Computed properties of PtCo2NiAl4 (P4/mmm)

This crystal was derived from PtNi3Al4 (P4/mmm) by replacing 66.7% of the Ni by Co in an ordered pattern.

Structure relaxed by PBE in the program VASP. Relaxed separately: the machine-learned potential SevenNet-l3i5.

Computing times, on virtual CPUs of a shared server
Method | k-points | One run
PBE (VASP) | 13×13×3 | 94 s on 1 CPU
SevenNet-l3i5 | n/a | under 1 s on 1 CPU
One run is the wall time to compute the 8-atom cell from scratch, at fixed geometry with those k-points, plus any analysis of its bands, orbitals and charges, which differs between methods.

The density of states is a broadened average over interpolated bands, and can be 20% or more from the value at the Fermi level itself. The properties listed below are for a state with no moment on Co or Ni.

The crystal is tetragonal (P4/mmm). Its primitive cell in extended XYZ format, in Å:
8
Lattice="-2.8432 0 0 0 -2.8432 0 0 0 12.3776" pbc="T T T"
Al 0 0 10.58
Al 0 0 1.798
Al 0 0 4.699
Al 0 0 7.679
Co -1.422 -1.422 3.249
Co -1.422 -1.422 9.129
Ni -1.422 -1.422 6.189
Pt -1.422 -1.422 0

Property | Method and value
Formation energy (eV/atom) | PBE gives −0.690, SevenNet-l3i5 gives −0.744
Volume per atom (Å³) | PBE gives 12.51, SevenNet-l3i5 gives 12.50
Bulk modulus (GPa) | SevenNet-l3i5 gives 180
Density of states within 0.4 eV of E_F (states/eV per atom) | PBE gives 0.49

It has no band gap in PBE. The force field EAM has no result, as it relaxes the crystal to another structure.

At 0 K, SevenNet-l3i5 finds it unstable, with imaginary vibration in a supercell of 32 atoms (down to 43i cm⁻¹). Its PBE energy of mixing from PtNi3Al4 and PtCo3Al4 in the P4/mmm structure is +4 meV/atom.